Relaxed structures: BeMg2Zn2Te5

A uniaxial stress strained BeMg2Zn2Te5 along [1-100]. Positive strain is tensile. Indices refer to the conventional cell of the ordered crystal (R3m). The atoms and the rest of the lattice relaxed, so that the only stress is the imposed one.

BeMg2Zn2Te5 (R3m), relaxed in PBEsol:
{"group": "R3m", "cell": {"a": 4.306, "c": 53.693}, "sites": [["Be", "3a", 0, 0, 0.1997], ["Mg", "3a", 0, 0, 0.4023], ["Mg", "3a", 0, 0, 0.9964], ["Te", "3a", 0, 0, 0.1546], ["Te", "3a", 0, 0, 0.3507], ["Te", "3a", 0, 0, 0.5458], ["Te", "3a", 0, 0, 0.7563], ["Te", "3a", 0, 0, 0.9446], ["Zn", "3a", 0, 0, 0.5947], ["Zn", "3a", 0, 0, 0.805]]}

BeMg2Zn2Te5 (R3m), -2.4% uniaxial strain along [1-100], relaxed in PBEsol:
{"group": "Cm", "cell": {"a": 7.279, "b": 4.348, "c": 18.111, "beta": 97.01}, "sites": [["Be", "2a", 0.2999, 0.5, 0.4011], ["Mg", "2a", 0.0059, 0, 0.0112], ["Mg", "2a", 0.1001, 0.5, 0.7935], ["Te", "2a", 0.054, 0, 0.166], ["Te", "2a", 0.1476, 0.5, 0.9476], ["Te", "2a", 0.242, 0, 0.7305], ["Te", "2a", 0.3437, 0.5, 0.5359], ["Te", "2a", 0.4531, 0, 0.3624], ["Zn", "2a", 0.1966, 0, 0.5852], ["Zn", "2a", 0.407, 0, 0.2165]]}

BeMg2Zn2Te5 (R3m), -2.4% uniaxial strain along [1-100], relaxed in r2SCAN:
{"group": "Cm", "cell": {"a": 7.342, "b": 4.385, "c": 18.182, "beta": 97.01}, "sites": [["Be", "2a", 0.2995, 0.5, 0.4016], ["Mg", "2a", 0.0059, 0, 0.0099], ["Mg", "2a", 0.0996, 0.5, 0.7937], ["Te", "2a", 0.0543, 0, 0.1646], ["Te", "2a", 0.1484, 0.5, 0.9478], ["Te", "2a", 0.2422, 0, 0.7323], ["Te", "2a", 0.3436, 0.5, 0.5368], ["Te", "2a", 0.4531, 0, 0.3617], ["Zn", "2a", 0.1963, 0, 0.5863], ["Zn", "2a", 0.4071, 0, 0.2153]]}

BeMg2Zn2Te5 (R3m), -1.2% uniaxial strain along [1-100], relaxed in PBEsol:
{"group": "Cm", "cell": {"a": 7.368, "b": 4.326, "c": 18.092, "beta": 97.47}, "sites": [["Be", "2a", 0.3, 0.5, 0.401], ["Mg", "2a", 0.0047, 0, 0.011], ["Mg", "2a", 0.0989, 0.5, 0.7933], ["Te", "2a", 0.0547, 0, 0.1661], ["Te", "2a", 0.1485, 0.5, 0.9478], ["Te", "2a", 0.2429, 0, 0.7308], ["Te", "2a", 0.3446, 0.5, 0.5361], ["Te", "2a", 0.4537, 0, 0.3625], ["Zn", "2a", 0.1957, 0, 0.5851], ["Zn", "2a", 0.4061, 0, 0.2162]]}

BeMg2Zn2Te5 (R3m), -1.2% uniaxial strain along [1-100], relaxed in r2SCAN:
{"group": "Cm", "cell": {"a": 7.432, "b": 4.363, "c": 18.166, "beta": 97.5}, "sites": [["Be", "2a", 0.2999, 0.5, 0.4015], ["Mg", "2a", 0.0045, 0, 0.0097], ["Mg", "2a", 0.0987, 0.5, 0.7935], ["Te", "2a", 0.0546, 0, 0.1647], ["Te", "2a", 0.1489, 0.5, 0.948], ["Te", "2a", 0.2433, 0, 0.7326], ["Te", "2a", 0.3447, 0.5, 0.537], ["Te", "2a", 0.4536, 0, 0.3618], ["Zn", "2a", 0.1958, 0, 0.5862], ["Zn", "2a", 0.406, 0, 0.215]]}

BeMg2Zn2Te5 (R3m), +1.2% uniaxial strain along [1-100], relaxed in PBEsol:
{"group": "Cm", "cell": {"a": 7.547, "b": 4.287, "c": 18.043, "beta": 98.32}, "sites": [["Be", "2a", 0.1992, 0, 0.5991], ["Mg", "2a", 0.4035, 0, 0.207], ["Mg", "2a", 0.4976, 0.5, 0.9896], ["Te", "2a", 0.0454, 0.5, 0.6373], ["Te", "2a", 0.1537, 0, 0.4634], ["Te", "2a", 0.2556, 0.5, 0.2685], ["Te", "2a", 0.3499, 0, 0.0518], ["Te", "2a", 0.444, 0.5, 0.8337], ["Zn", "2a", 0.0955, 0.5, 0.7844], ["Zn", "2a", 0.3057, 0.5, 0.4152]]}

BeMg2Zn2Te5 (R3m), +1.2% uniaxial strain along [1-100], relaxed in r2SCAN:
{"group": "Cm", "cell": {"a": 7.613, "b": 4.325, "c": 18.121, "beta": 98.35}, "sites": [["Be", "2a", 0.1986, 0, 0.5985], ["Mg", "2a", 0.4032, 0, 0.2068], ["Mg", "2a", 0.4983, 0.5, 0.9909], ["Te", "2a", 0.0457, 0.5, 0.6381], ["Te", "2a", 0.1533, 0, 0.4625], ["Te", "2a", 0.2548, 0.5, 0.2668], ["Te", "2a", 0.3501, 0, 0.0516], ["Te", "2a", 0.4448, 0.5, 0.8352], ["Zn", "2a", 0.0961, 0.5, 0.7856], ["Zn", "2a", 0.3051, 0.5, 0.414]]}

BeMg2Zn2Te5 (R3m), +2.4% uniaxial strain along [1-100], relaxed in PBEsol:
{"group": "Cm", "cell": {"a": 7.637, "b": 4.27, "c": 18.013, "beta": 98.71}, "sites": [["Be", "2a", 0.1984, 0, 0.5991], ["Mg", "2a", 0.4047, 0, 0.2072], ["Mg", "2a", 0.4987, 0.5, 0.99], ["Te", "2a", 0.045, 0.5, 0.6372], ["Te", "2a", 0.1529, 0, 0.4631], ["Te", "2a", 0.255, 0.5, 0.2682], ["Te", "2a", 0.3493, 0, 0.0515], ["Te", "2a", 0.4434, 0.5, 0.8336], ["Zn", "2a", 0.0963, 0.5, 0.7848], ["Zn", "2a", 0.3063, 0.5, 0.4153]]}

BeMg2Zn2Te5 (R3m), +2.4% uniaxial strain along [1-100], relaxed in r2SCAN:
{"group": "Cm", "cell": {"a": 7.703, "b": 4.308, "c": 18.094, "beta": 98.73}, "sites": [["Be", "2a", 0.1973, 0, 0.5986], ["Mg", "2a", 0.4043, 0, 0.207], ["Mg", "2a", 0.4997, 0.5, 0.9913], ["Te", "2a", 0.0455, 0.5, 0.638], ["Te", "2a", 0.1523, 0, 0.4622], ["Te", "2a", 0.2541, 0.5, 0.2664], ["Te", "2a", 0.3498, 0, 0.0514], ["Te", "2a", 0.4446, 0.5, 0.8351], ["Zn", "2a", 0.0971, 0.5, 0.7859], ["Zn", "2a", 0.3054, 0.5, 0.4141]]}

BeMg2Zn2Te5 (R3m), +2.4% uniaxial strain along [1-100], other dimensions held, relaxed in PBEsol:
{"group": "Cm", "cell": {"a": 7.637, "b": 4.306, "c": 18.078, "beta": 98.09}, "sites": [["Be", "2a", 0.1981, 0, 0.5989], ["Mg", "2a", 0.4064, 0, 0.2074], ["Mg", "2a", 0.4981, 0.5, 0.99], ["Te", "2a", 0.0446, 0.5, 0.6373], ["Te", "2a", 0.1541, 0, 0.4631], ["Te", "2a", 0.2567, 0.5, 0.2682], ["Te", "2a", 0.3486, 0, 0.0516], ["Te", "2a", 0.4417, 0.5, 0.8336], ["Zn", "2a", 0.0944, 0.5, 0.7847], ["Zn", "2a", 0.3073, 0.5, 0.4152]]}

BeMg2Zn2Te5 (R3m), +2.4% uniaxial strain along [1-100], other dimensions held, relaxed in r2SCAN:
{"group": "Cm", "cell": {"a": 7.703, "b": 4.343, "c": 18.154, "beta": 98.13}, "sites": [["Be", "2a", 0.1971, 0, 0.5983], ["Mg", "2a", 0.4058, 0, 0.2071], ["Mg", "2a", 0.4989, 0.5, 0.9913], ["Te", "2a", 0.0451, 0.5, 0.6381], ["Te", "2a", 0.1535, 0, 0.4622], ["Te", "2a", 0.2557, 0.5, 0.2665], ["Te", "2a", 0.3491, 0, 0.0514], ["Te", "2a", 0.443, 0.5, 0.8351], ["Zn", "2a", 0.0954, 0.5, 0.7859], ["Zn", "2a", 0.3064, 0.5, 0.414]]}
